Relaxed structures: FeNiZn2

One point defect at a time was put into FeNiZn2: Fe vacancy; Fe-on-Zn antisite (next to 4 Ni and 8 Zn); Ni-on-Zn antisite (next to 4 Fe and 8 Zn). The perfect cell has 32 atoms. Its lattice was held, and the atoms relaxed.

FeNiZn2 (P4mm), spin-polarized, relaxed in PBEsol:
{"group": "P4mm", "cell": {"a": 2.59, "c": 7.144}, "sites": [["Fe", "1a", 0, 0, 0.0005], ["Ni", "1b", 0.5, 0.5, 0.7749], ["Zn", "1a", 0, 0, 0.5359], ["Zn", "1b", 0.5, 0.5, 0.2516]]}

FeNiZn2 (P4mm), spin-polarized, relaxed in r2SCAN:
{"group": "P4mm", "cell": {"a": 2.618, "c": 7.202}, "sites": [["Fe", "1a", 0, 0, 0], ["Ni", "1b", 0.5, 0.5, 0.7704], ["Zn", "1a", 0, 0, 0.5356], ["Zn", "1b", 0.5, 0.5, 0.257]]}

A neutral Fe vacancy in FeNiZn2 (P4mm), 32-atom cell, spin-polarized, relaxed in PBEsol:
{"group": "I4mm", "cell": {"a": 7.326, "c": 14.288}, "sites": [["Fe", "2a", 0, 0, 0.4964], ["Fe", "4b", 0, 0.5, 0.0014], ["Fe", "8c", 0.2467, 0.2467, 0.5008], ["Ni", "8d", 0, 0.2449, 0.1099], ["Ni", "8d", 0, 0.2475, 0.6127], ["Zn", "2a", 0, 0, 0.2318], ["Zn", "2a", 0, 0, 0.7357], ["Zn", "4b", 0, 0.5, 0.2283], ["Zn", "8c", 0.2499, 0.2499, 0.2316], ["Zn", "8d", 0, 0.246, 0.8787], ["Zn", "8d", 0, 0.2533, 0.3727]]}

A neutral Fe vacancy in FeNiZn2 (P4mm), 32-atom cell, spin-polarized, relaxed in r2SCAN:
{"group": "I4mm", "cell": {"a": 7.406, "c": 14.404}, "sites": [["Fe", "2a", 0, 0, 0.496], ["Fe", "4b", 0, 0.5, 0.0019], ["Fe", "8c", 0.249, 0.249, 0.5022], ["Ni", "8d", 0, 0.2441, 0.1127], ["Ni", "8d", 0, 0.2473, 0.6138], ["Zn", "2a", 0, 0, 0.2338], ["Zn", "2a", 0, 0, 0.7349], ["Zn", "4b", 0, 0.5, 0.2281], ["Zn", "8c", 0.2495, 0.2495, 0.7314], ["Zn", "8d", 0, 0.2469, 0.8747], ["Zn", "8d", 0, 0.2531, 0.3711]]}

A neutral Fe-on-Zn antisite (next to 4 Ni and 8 Zn) in FeNiZn2 (P4mm), 32-atom cell, spin-polarized, relaxed in PBEsol:
{"group": "I4mm", "cell": {"a": 7.326, "c": 14.288}, "sites": [["Fe", "2a", 0, 0, 0.235], ["Fe", "2a", 0, 0, 0.4999], ["Fe", "2a", 0, 0, 0.998], ["Fe", "4b", 0, 0.5, 0.4982], ["Fe", "8c", 0.2493, 0.2493, 0.5007], ["Ni", "8d", 0, 0.2452, 0.1129], ["Ni", "8d", 0, 0.2507, 0.6133], ["Zn", "2a", 0, 0, 0.7324], ["Zn", "4b", 0, 0.5, 0.2315], ["Zn", "8c", 0.2466, 0.2466, 0.2323], ["Zn", "8d", 0, 0.2474, 0.3721], ["Zn", "8d", 0, 0.2505, 0.8745]]}

A neutral Fe-on-Zn antisite (next to 4 Ni and 8 Zn) in FeNiZn2 (P4mm), 32-atom cell, spin-polarized, relaxed in r2SCAN (doubtful):
{"group": "I4mm", "cell": {"a": 7.406, "c": 14.404}, "sites": [["Fe", "2a", 0, 0, 0.2312], ["Fe", "2a", 0, 0, 0.5002], ["Fe", "2a", 0, 0, 0.999], ["Fe", "4b", 0, 0.5, 0.4984], ["Fe", "8c", 0.2499, 0.2499, 0.5008], ["Ni", "8d", 0, 0.2462, 0.1161], ["Ni", "8d", 0, 0.2513, 0.615], ["Zn", "2a", 0, 0, 0.7321], ["Zn", "4b", 0, 0.5, 0.2325], ["Zn", "8c", 0.2498, 0.2498, 0.2328], ["Zn", "8d", 0, 0.2473, 0.3695], ["Zn", "8d", 0, 0.25, 0.8717]]}

A neutral Ni-on-Zn antisite (next to 4 Fe and 8 Zn) in FeNiZn2 (P4mm), 32-atom cell, spin-polarized, relaxed in PBEsol:
{"group": "I4mm", "cell": {"a": 7.326, "c": 14.288}, "sites": [["Fe", "8d", 0, 0.246, 0.4996], ["Fe", "8d", 0, 0.2506, 0.9989], ["Ni", "2a", 0, 0, 0.1114], ["Ni", "2a", 0, 0, 0.3687], ["Ni", "2a", 0, 0, 0.6139], ["Ni", "4b", 0, 0.5, 0.113], ["Ni", "8c", 0.2496, 0.2496, 0.1124], ["Zn", "2a", 0, 0, 0.8736], ["Zn", "4b", 0, 0.5, 0.3747], ["Zn", "8c", 0.244, 0.244, 0.3742], ["Zn", "8d", 0, 0.2465, 0.2339], ["Zn", "8d", 0, 0.2511, 0.7322]]}

A neutral Ni-on-Zn antisite (next to 4 Fe and 8 Zn) in FeNiZn2 (P4mm), 32-atom cell, spin-polarized, relaxed in r2SCAN (doubtful):
{"group": "I4mm", "cell": {"a": 7.406, "c": 14.404}, "sites": [["Fe", "8d", 0, 0.2513, 0.5002], ["Fe", "8d", 0, 0.2515, 0.9989], ["Ni", "2a", 0, 0, 0.1133], ["Ni", "2a", 0, 0, 0.3753], ["Ni", "2a", 0, 0, 0.6157], ["Ni", "4b", 0, 0.5, 0.1155], ["Ni", "8c", 0.249, 0.249, 0.1147], ["Zn", "2a", 0, 0, 0.87], ["Zn", "4b", 0, 0.5, 0.37], ["Zn", "8c", 0.2444, 0.2444, 0.3706], ["Zn", "8d", 0, 0.2456, 0.2342], ["Zn", "8d", 0, 0.2508, 0.732]]}
